Monoclinic In3Ga3As2P3Sb from first principles

In3Ga3As2P3Sb was built from In3Ga3As5Sb (Pm; itself made from InGaAs2 by substitution) by replacing 60% of the As by P in an ordered pattern.

We optimised the atoms and lattice with plane-wave PBE in VASP, keeping the symmetry. We then ran MS2 (GPAW) on the result. For comparison we relaxed it with the machine-learned potential PET-OMat-S.

Computing times, on virtual CPUs of a shared server
Method | k-points | One run
PBE (VASP) | 3×6×3 | not given
MS2 (GPAW) | 3×6×3 | 4.9 min on 4 CPUs
HSE03 (VASP) | 2×3×1 | not given
PET-OMat-S | n/a | under 1 s on 1 CPU
One run is the wall time to compute the 12-atom cell from scratch, at fixed geometry with those k-points, plus any analysis of its bands, orbitals and charges, which differs between methods.

The formation energy's elemental references include orthorhombic P.

The crystal is monoclinic (Pm). Its primitive cell in POSCAR format:
In3Ga3As2P3Sb
1.0
-0.0801 0 -7.2724
0 4.2041 0
10.2265 0 0.0313
Ga As P In Sb
3 2 3 3 1
Direct
0.1484 0.5 0.1785
0.4955 0.5 0.4988
0.8295 0.5 0.8365
0.6539 0 0.4232
0.985 0 0.7581
0.8454 0.5 0.0778
0.1748 0.5 0.4164
0.5163 0.5 0.7376
0.6858 0 0.1663
0.0033 0 0.5006
0.3422 0 0.8171
0.3198 0 0.0891

Property | Method and value
Band gap (eV) | PBE gives 0.00, MS2 gives 0.12
Formation energy (eV/atom) | PBE gives −0.230, PET-OMat-S gives −0.229
Volume per atom (Å³) | PBE gives 26.05, PET-OMat-S gives 26.08
Bulk modulus (GPa) | PET-OMat-S gives 55

It has no band gap in PBE. The tight-binding model GFN1-xTB has no result, as it failed a test of convergence.

At 0 K, PET-OMat-S finds no imaginary vibration in a supercell of 24 atoms. Its PBE energy of mixing from In3Ga3As5Sb and In3Ga3P5Sb in the Pm structure is +4 meV/atom.